Relaxed structures: Nb2Co2GaBi

One point defect at a time was put into Nb2Co2GaBi: Co vacancy; Ga vacancy; Nb-on-Ga antisite. The perfect cell has 24 atoms. Its lattice was held, and the atoms relaxed.

A neutral Co vacancy in Nb2Co2GaBi (I-42d), 24-atom cell, relaxed in r2SCAN:
23
Lattice="-2.9439 -2.9439 5.862 2.9439 2.9439 5.862 -5.8879 5.8879 0" pbc="T T T"
Ga -5.877 5.877 0.004
Co -1.389 1.449 1.446
Co -4.494 4.405 1.476
Nb 0.001 0.018 2.834
Nb -2.956 2.955 3.044
Bi -2.993 5.941 3.005
Co -4.408 1.557 4.394
Co -7.38 4.347 4.383
Co -1.452 4.33 4.408
Nb 0.068 2.923 5.639
Bi 0.05 0.049 5.826
Nb -5.873 2.959 5.769
Bi -5.872 0.004 5.863
Nb -2.922 -0.007 5.945
Ga -2.923 2.933 5.865
Nb -2.949 5.892 5.994
Co -1.554 1.449 7.332
Co -4.337 4.403 7.337
Nb -2.958 2.938 8.681
Ga -2.958 -0.006 8.761
Bi -0.015 2.943 8.755
Ga -2.968 5.881 8.814
Nb -0.077 -0.018 8.993

A neutral Co vacancy in Nb2Co2GaBi (I-42d), 24-atom cell, relaxed in PBEsol:
23
Lattice="-2.9273 -2.9273 5.8278 2.9273 2.9273 5.8278 -5.8546 5.8546 0" pbc="T T T"
Co -1.383 1.44 1.434
Co -4.464 4.383 1.471
Nb -0.003 0.017 2.822
Nb -2.937 2.941 3.019
Bi -2.984 5.914 3
Co -4.383 1.547 4.368
Co -7.341 4.324 4.36
Co -1.442 4.308 4.38
Nb 0.069 2.908 5.618
Nb -5.841 2.944 5.747
Bi -5.838 0.007 5.828
Ga -2.907 2.917 5.831
Bi -5.797 5.908 5.782
Ga -2.918 8.763 5.828
Nb -2.904 -0.01 5.902
Nb -2.929 5.857 5.958
Co -1.54 1.437 7.285
Co -4.321 4.378 7.297
Nb -2.944 2.919 8.636
Ga -2.939 -0.012 8.709
Bi -0.018 2.928 8.703
Ga -2.952 5.847 8.767
Nb -0.077 -0.016 8.923

A neutral Co vacancy in Nb2Co2GaBi (I-42d), 24-atom cell, relaxed in r2SCAN+rVV10:
23
Lattice="-2.9348 -2.9348 5.8447 2.9348 2.9348 5.8447 -5.8697 5.8697 0" pbc="T T T"
Ga -5.859 5.858 0.005
Co -1.387 1.445 1.441
Co -4.478 4.392 1.472
Nb 0.002 0.023 2.831
Nb -2.946 2.945 3.033
Bi -2.984 5.922 2.997
Co -4.394 1.549 4.381
Co -7.357 4.334 4.371
Co -1.447 4.318 4.394
Nb 0.072 2.911 5.624
Bi -5.855 0.003 5.846
Nb -5.855 2.949 5.755
Ga -2.913 2.925 5.848
Bi -5.82 5.917 5.809
Nb -2.914 -0.006 5.924
Nb -2.941 5.878 5.972
Co -1.546 1.444 7.309
Co -4.328 4.391 7.316
Ga -2.949 -0.006 8.734
Nb -2.949 2.929 8.658
Bi -0.014 2.933 8.728
Ga -2.96 5.864 8.788
Nb -0.081 -0.02 8.964

A neutral Ga vacancy in Nb2Co2GaBi (I-42d), 24-atom cell, relaxed in r2SCAN:
23
Lattice="-2.9439 -2.9439 5.862 2.9439 2.9439 5.862 -5.8879 5.8879 0" pbc="T T T"
Co -4.501 4.397 1.447
Co -1.445 1.425 1.482
Nb -5.886 5.836 2.816
Bi -2.944 0 3.028
Nb -2.983 2.932 3.03
Co 1.483 1.522 4.371
Co -4.426 1.565 4.412
Co -7.349 4.323 4.412
Co -1.483 4.366 4.371
Nb -5.888 2.944 5.745
Nb 0 2.944 5.746
Bi -0.015 0.007 5.851
Ga -2.933 2.937 5.853
Nb -2.944 5.888 5.92
Nb -2.944 0 6.109
Co -1.499 1.519 7.344
Co -4.331 4.435 7.309
Bi -5.888 2.944 8.732
Nb -2.946 2.996 8.678
Ga -2.944 5.888 8.777
Nb -5.848 5.9 8.892
Ga -0.011 0.007 11.716
Bi -2.929 2.937 11.714

A neutral Ga vacancy in Nb2Co2GaBi (I-42d), 24-atom cell, relaxed in PBEsol:
23
Lattice="-2.9273 -2.9273 5.8278 2.9273 2.9273 5.8278 -5.8546 5.8546 0" pbc="T T T"
Co -4.473 4.374 1.439
Co -1.428 1.429 1.474
Nb -5.851 5.81 2.809
Bi -2.927 0 2.996
Nb -2.962 2.917 3.009
Co 1.469 1.518 4.348
Co -1.469 4.336 4.348
Co -4.4 1.551 4.385
Co -7.309 4.304 4.385
Nb -5.855 2.927 5.719
Nb 0 2.927 5.721
Bi -5.841 -0.006 5.821
Bi -0.013 0.006 5.821
Ga -2.918 2.92 5.822
Nb -2.927 5.855 5.883
Nb -2.927 0 6.037
Co -1.499 1.499 7.302
Co -4.309 4.408 7.267
Nb -2.931 2.972 8.637
Bi -5.855 2.927 8.688
Ga -2.927 5.855 8.727
Nb -5.82 5.865 8.837
Ga -0.009 0.007 11.65

A neutral Ga vacancy in Nb2Co2GaBi (I-42d), 24-atom cell, relaxed in r2SCAN+rVV10:
23
Lattice="-2.9348 -2.9348 5.8447 2.9348 2.9348 5.8447 -5.8697 5.8697 0" pbc="T T T"
Co -4.486 4.382 1.44
Co -1.443 1.421 1.482
Nb -5.87 5.819 2.809
Bi -2.935 0 3.026
Nb -2.974 2.922 3.017
Co 1.474 1.52 4.352
Co -4.412 1.559 4.401
Co -7.327 4.31 4.401
Co -1.474 4.349 4.352
Nb -5.87 2.935 5.731
Nb 0 2.935 5.73
Bi -0.015 0.008 5.833
Ga -2.922 2.928 5.835
Nb -2.935 5.87 5.898
Nb -2.935 0 6.103
Co -1.492 1.514 7.327
Co -4.318 4.422 7.285
Bi -5.87 2.935 8.706
Nb -2.935 2.985 8.654
Ga -2.935 5.87 8.751
Nb -5.831 5.882 8.861
Ga -0.012 0.007 11.68
Bi -2.92 2.927 11.677

A neutral Nb-on-Ga antisite in Nb2Co2GaBi (I-42d), 24-atom cell, spin-polarized, relaxed in r2SCAN:
24
Lattice="-2.9439 -2.9439 5.862 2.9439 2.9439 5.862 -5.8879 5.8879 0" pbc="T T T"
Co -1.386 1.478 1.471
Co -4.487 4.408 1.459
Nb -5.894 5.825 2.822
Ga -5.888 2.944 2.938
Nb 0 2.944 2.933
Bi -2.944 5.888 2.931
Nb -3.007 2.955 3.043
Co -4.426 1.544 4.4
Co 1.479 1.546 4.396
Co -7.349 4.344 4.4
Co -1.479 4.342 4.396
Nb -5.888 2.944 5.755
Nb 0 2.944 5.778
Nb -2.944 0 5.905
Bi 0 0.006 5.864
Ga -8.824 2.944 5.864
Ga -2.951 2.944 5.864
Bi 0 5.882 5.864
Nb -2.944 5.888 5.996
Co -1.558 1.466 7.333
Co -4.345 4.424 7.321
Nb -2.938 3.007 8.684
Bi 0 2.944 8.784
Nb -5.825 5.877 8.905

A neutral Nb-on-Ga antisite in Nb2Co2GaBi (I-42d), 24-atom cell, spin-polarized, relaxed in PBEsol (doubtful):
24
Lattice="-2.9273 -2.9273 5.8278 2.9273 2.9273 5.8278 -5.8546 5.8546 0" pbc="T T T"
Co -4.465 4.379 1.445
Co -1.385 1.466 1.476
Nb -5.863 5.782 2.813
Bi -2.927 0 2.917
Ga -5.855 2.927 2.918
Nb 0 2.927 2.914
Nb -2.998 2.938 3.019
Co -4.403 1.537 4.38
Co 1.469 1.533 4.354
Co -7.306 4.318 4.38
Co -1.469 4.321 4.354
Nb -5.855 2.927 5.729
Nb 0 2.927 5.737
Bi -0.001 0.01 5.83
Ga -8.779 2.928 5.83
Ga -2.93 2.927 5.83
Bi 0.001 5.845 5.83
Nb -2.927 0 5.889
Nb -2.927 5.855 5.943
Co -1.542 1.461 7.304
Co -4.317 4.403 7.273
Nb -2.919 3 8.641
Bi -5.855 2.927 8.729
Nb -5.784 5.844 8.847

A neutral Nb-on-Ga antisite in Nb2Co2GaBi (I-42d), 24-atom cell, spin-polarized, relaxed in r2SCAN+rVV10:
24
Lattice="-2.9348 -2.9348 5.8447 2.9348 2.9348 5.8447 -5.8697 5.8697 0" pbc="T T T"
Co -1.384 1.472 1.466
Co -4.472 4.395 1.455
Nb -5.875 5.807 2.816
Ga -5.87 2.935 2.929
Nb 0 2.935 2.924
Bi -2.935 5.87 2.922
Nb -2.998 2.946 3.032
Co -4.413 1.537 4.387
Co 1.475 1.539 4.384
Co -7.327 4.332 4.387
Co -1.475 4.331 4.384
Nb -5.87 2.935 5.741
Bi 0 0.006 5.847
Ga -8.797 2.935 5.846
Ga -2.942 2.935 5.846
Nb 0 2.935 5.764
Bi 0 5.864 5.847
Nb -2.935 0 5.885
Nb -2.935 5.87 5.975
Co -1.551 1.463 7.311
Co -4.333 4.41 7.299
Nb -2.929 2.998 8.661
Bi 0 2.935 8.758
Nb -5.806 5.859 8.876
